Relaxed structures: Zn5SSe2Te2

In Zn5SSe2Te2, one Zn atom in 15 (next to 4 Te) was replaced by Al, Sb or Au. All runs used one cell of 30 atoms, in which the atoms and the lattice relaxed.

Zn5SSe2Te2 (I-4m2), relaxed in r2SCAN:
{"group": "I-4m2", "cell": {"a": 4.111, "c": 28.706}, "sites": [["S", "2d", 0, 0.5, 0.75], ["Se", "4f", 0, 0.5, 0.1598], ["Te", "4f", 0, 0.5, 0.5558], ["Zn", "2a", 0, 0, 0], ["Zn", "4e", 0, 0, 0.2075], ["Zn", "4e", 0, 0, 0.3882]]}

Zn5SSe2Te2 (I-4m2), relaxed in r2SCAN+D3(BJ)-ATM:
{"group": "I-4m2", "cell": {"a": 4.095, "c": 28.57}, "sites": [["S", "2d", 0, 0.5, 0.75], ["Se", "4f", 0, 0.5, 0.1598], ["Te", "4f", 0, 0.5, 0.5559], ["Zn", "2a", 0, 0, 0], ["Zn", "4e", 0, 0, 0.2076], ["Zn", "4e", 0, 0, 0.3881]]}

Al substituting for Zn (next to 4 Te) in Zn5SSe2Te2 (I-4m2), 1 in 15, relaxed in r2SCAN:
{"group": "F222", "cell": {"a": 5.833, "b": 17.502, "c": 28.961}, "sites": [["Al", "4a", 0, 0, 0], ["S", "4d", 0.25, 0.25, 0.75], ["S", "8i", 0.25, 0.0834, 0.25], ["Se", "8h", 0.25, 0.25, 0.1598], ["Se", "16k", 0.2498, 0.0834, 0.6601], ["Te", "8h", 0.25, 0.25, 0.5561], ["Te", "16k", 0.2496, 0.0836, 0.4439], ["Zn", "8f", 0, 0.1683, 0.5], ["Zn", "8g", 0, 0, 0.2082], ["Zn", "8g", 0, 0, 0.386], ["Zn", "16k", 0.0007, 0.1669, 0.2919], ["Zn", "16k", 0.004, 0.1675, 0.8866]]}

Al substituting for Zn (next to 4 Te) in Zn5SSe2Te2 (I-4m2), 1 in 15, relaxed in PBEsol:
{"group": "F222", "cell": {"a": 5.79, "b": 17.381, "c": 28.796}, "sites": [["Al", "4a", 0, 0, 0], ["S", "4d", 0.25, 0.25, 0.75], ["S", "8i", 0.25, 0.0834, 0.25], ["Se", "8h", 0.25, 0.25, 0.1597], ["Se", "16k", 0.2499, 0.0834, 0.6601], ["Te", "8h", 0.25, 0.25, 0.556], ["Te", "16k", 0.2486, 0.084, 0.4437], ["Zn", "8f", 0, 0.1682, 0.5], ["Zn", "8g", 0, 0, 0.2082], ["Zn", "8g", 0, 0, 0.3861], ["Zn", "16k", 0.0007, 0.1669, 0.2919], ["Zn", "16k", 0.0042, 0.1675, 0.8867]]}

Al substituting for Zn (next to 4 Te) in Zn5SSe2Te2 (I-4m2), 1 in 15, relaxed in r2SCAN+D3(BJ)-ATM:
{"group": "F222", "cell": {"a": 5.809, "b": 17.43, "c": 28.822}, "sites": [["Al", "4a", 0, 0, 0], ["S", "4d", 0.25, 0.25, 0.75], ["S", "8i", 0.25, 0.0834, 0.25], ["Se", "8h", 0.25, 0.25, 0.1599], ["Se", "16k", 0.2499, 0.0835, 0.6602], ["Te", "8h", 0.25, 0.25, 0.5561], ["Te", "16k", 0.2494, 0.0836, 0.4438], ["Zn", "8f", 0, 0.1682, 0.5], ["Zn", "8g", 0, 0, 0.2082], ["Zn", "8g", 0, 0, 0.3859], ["Zn", "16k", 0.0007, 0.1669, 0.2918], ["Zn", "16k", 0.0039, 0.1675, 0.8865]]}

Sb substituting for Zn (next to 4 Te) in Zn5SSe2Te2 (I-4m2), 1 in 15, spin-polarized, relaxed in r2SCAN:
{"group": "F222", "cell": {"a": 5.919, "b": 17.142, "c": 29.616}, "sites": [["S", "4d", 0.25, 0.25, 0.75], ["S", "8i", 0.25, 0.0834, 0.25], ["Sb", "4a", 0, 0, 0], ["Se", "8h", 0.25, 0.25, 0.1613], ["Se", "16k", 0.2394, 0.086, 0.837], ["Te", "8h", 0.25, 0.25, 0.5544], ["Te", "16k", 0.2154, 0.0863, 0.4347], ["Zn", "8f", 0, 0.1634, 0.5], ["Zn", "8g", 0, 0, 0.2094], ["Zn", "8g", 0, 0, 0.3773], ["Zn", "16k", 0.0003, 0.1671, 0.2916], ["Zn", "16k", 0.0013, 0.1694, 0.8876]]}

Sb substituting for Zn (next to 4 Te) in Zn5SSe2Te2 (I-4m2), 1 in 15, spin-polarized, relaxed in PBEsol:
{"group": "F222", "cell": {"a": 5.868, "b": 17.03, "c": 29.464}, "sites": [["S", "4d", 0.25, 0.25, 0.75], ["S", "8i", 0.25, 0.0835, 0.25], ["Sb", "4a", 0, 0, 0], ["Se", "8h", 0.25, 0.25, 0.161], ["Se", "16k", 0.2393, 0.0861, 0.8372], ["Te", "8h", 0.25, 0.25, 0.5542], ["Te", "16k", 0.2159, 0.0867, 0.435], ["Zn", "8f", 0, 0.1633, 0.5], ["Zn", "8g", 0, 0, 0.2095], ["Zn", "8g", 0, 0, 0.3773], ["Zn", "16k", 0.0006, 0.1671, 0.2916], ["Zn", "16k", 0.0026, 0.1698, 0.8876]]}

Sb substituting for Zn (next to 4 Te) in Zn5SSe2Te2 (I-4m2), 1 in 15, spin-polarized, relaxed in r2SCAN+D3(BJ)-ATM:
{"group": "F222", "cell": {"a": 5.897, "b": 17.047, "c": 29.494}, "sites": [["S", "4d", 0.25, 0.25, 0.75], ["S", "8i", 0.25, 0.0834, 0.25], ["Sb", "4a", 0, 0, 0], ["Se", "8h", 0.25, 0.25, 0.1612], ["Se", "16k", 0.239, 0.0862, 0.8369], ["Te", "8h", 0.25, 0.25, 0.5542], ["Te", "16k", 0.2154, 0.0862, 0.4346], ["Zn", "8f", 0, 0.1629, 0.5], ["Zn", "8g", 0, 0, 0.2095], ["Zn", "8g", 0, 0, 0.3769], ["Zn", "16k", 0.0005, 0.1672, 0.2915], ["Zn", "16k", 0.0018, 0.1696, 0.8876]]}

Au substituting for Zn (next to 4 Te) in Zn5SSe2Te2 (I-4m2), 1 in 15, relaxed in r2SCAN:
{"group": "F222", "cell": {"a": 5.776, "b": 17.323, "c": 29.214}, "sites": [["Au", "4a", 0, 0, 0], ["S", "4d", 0.25, 0.25, 0.75], ["S", "8i", 0.25, 0.083, 0.25], ["Se", "8h", 0.25, 0.25, 0.1607], ["Se", "16k", 0.2478, 0.0839, 0.8398], ["Te", "8h", 0.25, 0.25, 0.5556], ["Te", "16k", 0.244, 0.0846, 0.4421], ["Zn", "8f", 0, 0.1649, 0.5], ["Zn", "8g", 0, 0, 0.2077], ["Zn", "8g", 0, 0, 0.3865], ["Zn", "16k", 0.0004, 0.1663, 0.7079], ["Zn", "16k", 0.0016, 0.1676, 0.1125]]}

Au substituting for Zn (next to 4 Te) in Zn5SSe2Te2 (I-4m2), 1 in 15, relaxed in PBEsol:
{"group": "F222", "cell": {"a": 5.732, "b": 17.192, "c": 29.068}, "sites": [["Au", "4a", 0, 0, 0], ["S", "4d", 0.25, 0.25, 0.75], ["S", "8i", 0.25, 0.0829, 0.25], ["Se", "8h", 0.25, 0.25, 0.1607], ["Se", "16k", 0.2477, 0.0839, 0.8399], ["Te", "8h", 0.25, 0.25, 0.5556], ["Te", "16k", 0.2443, 0.0845, 0.4423], ["Zn", "8f", 0, 0.165, 0.5], ["Zn", "8g", 0, 0, 0.2077], ["Zn", "8g", 0, 0, 0.3865], ["Zn", "16k", 0.0004, 0.1663, 0.7079], ["Zn", "16k", 0.0018, 0.1676, 0.1124]]}

Au substituting for Zn (next to 4 Te) in Zn5SSe2Te2 (I-4m2), 1 in 15, relaxed in r2SCAN+D3(BJ)-ATM:
{"group": "F222", "cell": {"a": 5.752, "b": 17.25, "c": 29.092}, "sites": [["Au", "4a", 0, 0, 0], ["S", "4d", 0.25, 0.25, 0.75], ["S", "8i", 0.25, 0.0829, 0.25], ["Se", "8h", 0.25, 0.25, 0.1608], ["Se", "16k", 0.2477, 0.0839, 0.8397], ["Te", "8h", 0.25, 0.25, 0.5556], ["Te", "16k", 0.2438, 0.0847, 0.442], ["Zn", "8f", 0, 0.1648, 0.5], ["Zn", "8g", 0, 0, 0.2077], ["Zn", "8g", 0, 0, 0.3863], ["Zn", "16k", 0.0004, 0.1663, 0.7079], ["Zn", "16k", 0.0014, 0.1676, 0.1125]]}
